Relaxed structures: IrPtGeSi

Films of IrPtGeSi with (100) faces were cut to different thicknesses. Each has the bulk's composition, and bare surfaces. Indices refer to the conventional cell of the ordered crystal (Pmn21). The in-plane lattice was held at the bulk's, and all atoms relaxed.

The (100) surface of IrPtGeSi (Pmn21), 3.6 Å film, relaxed in r2SCAN (VASP):
8
Lattice="5.5127 0 0 0 6.1382 0 0 0 14.8004" pbc="T T F"
Ge 2.756 3.069 5.922
Si 0 0 6.362
Ir 1.4 1.535 7.4
Pt 4.1 1.535 7.4
Pt 1.413 4.604 7.4
Ir 4.113 4.604 7.4
Si 0 3.069 8.438
Ge 2.756 0 8.878

The (100) surface of IrPtGeSi (Pmn21), 5.4 Å film, relaxed in r2SCAN (VASP):
12
Lattice="5.5127 0 0 0 6.1382 0 0 0 16.6007" pbc="T T F"
Ge 2.43 2.617 6.392
Ir 4.212 4.38 6.618
Pt 1.421 4.834 6.591
Si 5.18 0.34 6.711
Ir 1.282 1.368 8.3
Pt 4.086 1.855 8.3
Si 0.254 3.622 8.3
Ge 3.02 5.643 8.3
Si 5.18 0.34 9.89
Ir 4.212 4.38 9.982
Pt 1.421 4.834 10.01
Ge 2.43 2.617 10.209

The (100) surface of IrPtGeSi (Pmn21), 7.2 Å film, relaxed in r2SCAN (VASP):
16
Lattice="5.5127 0 0 0 6.1382 0 0 0 18.4011" pbc="T T F"
Ge 2.543 2.617 6.265
Pt 1.546 4.819 6.623
Si 5.292 0.281 6.698
Ir 4.299 4.367 6.701
Ir 1.397 1.376 8.089
Pt 4.21 1.838 8.221
Si 0.376 3.611 8.288
Ge 3.097 5.644 8.368
Ge 2.416 2.575 10.033
Si 5.137 0.542 10.113
Pt 1.302 4.907 10.18
Ir 4.116 4.445 10.312
Ir 1.213 1.298 11.7
Si 0.221 3.35 11.703
Pt 3.967 1.75 11.778
Ge 2.97 5.686 12.136
